Relaxed structures: Hf3S2Se2Te2

Biaxial strain was applied to a sheet of Hf3S2Se2Te2 in its plane. Positive strain is tensile. Only the atoms relaxed in the strained cells.

A sheet of Hf3S2Se2Te2, -1% biaxial strain in its plane, relaxed in PBEsol (VASP):
9
Lattice="-9.7307 -0.0015 0 0.6907 -3.5991 0 0 0 16.7336" pbc="T T F"
Te -7.331 -1.407 6.416
Se -3.768 -2.589 6.811
S -1.077 -0.207 7.009
Hf -5.915 -3.001 8.356
Hf 0.345 -1.8 8.367
Hf -3.125 -0.6 8.377
S -7.963 -3.394 9.724
Se -5.272 -1.012 9.922
Te -1.709 -2.194 10.317

A sheet of Hf3S2Se2Te2, -0.5% biaxial strain in its plane, relaxed in PBEsol (VASP):
9
Lattice="-9.7799 -0.0015 0 0.6942 -3.6172 0 0 0 16.7336" pbc="T T F"
Te -7.366 -1.414 6.427
Se -3.789 -2.602 6.82
S -1.081 -0.208 7.017
Hf -5.946 -3.016 8.359
Hf 0.347 -1.809 8.367
Hf -3.14 -0.603 8.374
S -8.004 -3.411 9.716
Se -5.297 -1.016 9.914
Te -1.719 -2.205 10.307

A sheet of Hf3S2Se2Te2, +0.5% biaxial strain in its plane, relaxed in PBEsol (VASP):
9
Lattice="-9.8782 -0.0015 0 0.7011 -3.6536 0 0 0 16.7336" pbc="T T F"
Te -7.437 -1.427 6.446
Se -3.83 -2.629 6.838
S -1.091 -0.209 7.034
Hf -6.008 -3.047 8.364
Hf 0.351 -1.827 8.367
Hf -3.169 -0.608 8.37
S -8.086 -3.446 9.7
Se -5.347 -1.026 9.896
Te -1.74 -2.228 10.287

A sheet of Hf3S2Se2Te2, +1% biaxial strain in its plane, relaxed in PBEsol (VASP):
9
Lattice="-9.9273 -0.0016 0 0.7046 -3.6718 0 0 0 16.7336" pbc="T T F"
Te -7.472 -1.434 6.456
Se -3.85 -2.642 6.847
S -1.095 -0.21 7.042
Hf -6.039 -3.062 8.367
Hf 0.352 -1.836 8.367
Hf -3.184 -0.611 8.367
S -8.127 -3.463 9.691
Se -5.373 -1.031 9.887
Te -1.75 -2.239 10.277
